Relaxed structures: Cs2SnBrI5

Biaxial strain was applied to Cs2SnBrI5 in the (001) plane. Positive strain is tensile. The atoms and the rest of the lattice relaxed, so that the only stress is the imposed one.

Cs2SnBrI5 (I4mm), -1.2% biaxial strain in the (001) plane, relaxed in PBEsol (GPAW):
{"group": "I4mm", "cell": {"a": 8.027, "c": 11.575}, "sites": [["Br", "2a", 0, 0, 0.2318], ["Cs", "4b", 0, 0.5, 0.251], ["I", "2a", 0, 0, 0.7541], ["I", "8c", 0.2481, 0.2481, 0.5023], ["Sn", "2a", 0, 0, 0.0029]]}

Cs2SnBrI5 (I4mm), +1.2% biaxial strain in the (001) plane, relaxed in PBEsol (GPAW):
{"group": "I4mm", "cell": {"a": 8.222, "c": 11.29}, "sites": [["Br", "2a", 0, 0, 0.2361], ["Cs", "4b", 0, 0.5, 0.2513], ["I", "2a", 0, 0, 0.7487], ["I", "8c", 0.2468, 0.2468, 0.0025], ["Sn", "2a", 0, 0, 0.0027]]}

Cs2SnBrI5 (I4mm), +2.4% biaxial strain in the (001) plane, relaxed in PBEsol (GPAW):
{"group": "I4mm", "cell": {"a": 8.319, "c": 11.128}, "sites": [["Br", "2a", 0, 0, 0.239], ["Cs", "4b", 0, 0.5, 0.2514], ["I", "2a", 0, 0, 0.7452], ["I", "8c", 0.2443, 0.2443, 0.0026], ["Sn", "2a", 0, 0, 0.0027]]}

Cs2SnBrI5 (I4mm), +2.4% biaxial strain in the (001) plane, other dimensions held, relaxed in PBEsol (GPAW):
{"group": "I4mm", "cell": {"a": 8.319, "c": 11.435}, "sites": [["Br", "2a", 0, 0, 0.2331], ["Cs", "4b", 0, 0.5, 0.2511], ["I", "2a", 0, 0, 0.7513], ["I", "8c", 0.2443, 0.2443, 0.0027], ["Sn", "2a", 0, 0, 0.0026]]}
